Crystal record: W8Ru6CoNi (Cmmm)

This crystal was derived from Ta4Ru3Co (I4/mmm) by replacing Ta by W, then replacing 50% of the Co by Ni in an ordered pattern.

How was it computed?
The geometry is from r2SCAN (VASP, 450 eV cutoff) under symmetry constraints. Values from PBEsol (VASP) and the machine-learned potential SevenNet-l3i5 follow a separate relaxation.

Computing times, on virtual CPUs of a shared AMD EPYC server
Method | k-points | One run
r2SCAN (VASP) | 7×6×7 | not given
r2SCAN (GPAW) | 7×6×7 | 25 min on 8 CPUs
PBEsol (VASP) | 7×6×7 | not given
SevenNet-l3i5 | n/a | under 1 s on 1 CPU
PBEsol+DMFT (w2dynamics) | 6×6×6 | not given
One run is the wall time to compute the 16-atom cell from scratch, at fixed geometry with those k-points, plus any analysis of its bands, orbitals and charges, which differs between methods. DMFT's k-points and times are for primitive cells, which can have fewer atoms, and one run covers its bands and all the iterations of its loop.

The properties listed below are for a state with no moment on Co or Ni. The density of states is a broadened average over interpolated bands, and can be 20% or more from the value at the Fermi level itself.

Where are the atoms?
The crystal is orthorhombic (Cmmm). Its primitive cell in POSCAR format:
W8Ru6CoNi
1.0
3.8901 3.8901 0
3.8833 -3.8833 0
-1.945 -1.945 -7.605
Ni Co Ru W
1 1 6 8
Direct
0 0 0
0.5 0.5 0
0 0.5 0
0.5 0 0
0.2496 0.5 0.4993
0.7504 0 0.5007
0.2496 0 0.4993
0.7504 0.5 0.5007
0.1281 0.7491 0.754
0.6259 0.2509 0.754
0.3741 0.7491 0.246
0.8719 0.2509 0.246
0.6259 0.7491 0.754
0.1281 0.2509 0.754
0.8719 0.7491 0.246
0.3741 0.2509 0.246

What does the calculation predict?
Property | Method and value
Formation energy (eV/atom) | r2SCAN gives 0.090, PBEsol gives 0.042, SevenNet-l3i5 gives 0.032
Volume per atom (Å³) | r2SCAN gives 14.36, PBEsol gives 14.14, SevenNet-l3i5 gives 14.66
Bulk modulus (GPa) | SevenNet-l3i5 gives 273
Density of states within 0.4 eV of E_F (states/eV per atom) | r2SCAN gives 0.78, PBEsol gives 0.81

It has no band gap in r2SCAN, and the states at the Fermi level are mainly Ru d and W d. Dynamical mean-field theory (PBEsol+DMFT in w2dynamics; U = 7.3 eV and J = 0.88 eV on Co d; U = 8.5 eV and J = 0.93 eV on Ni d; U = 4.7 eV and J = 0.62 eV on Ru d) describes the paramagnet at 600 K. Such results depend on U and J. The paramagnet is a Fermi liquid. It has a mass enhancement of 1.1 and no large unscreened d moment.

What is known of its stability?
At 0 K, SevenNet-l3i5 finds it unstable, with imaginary vibration at the zone centre (down to 29i cm⁻¹). In r2SCAN it is unstable against its elements.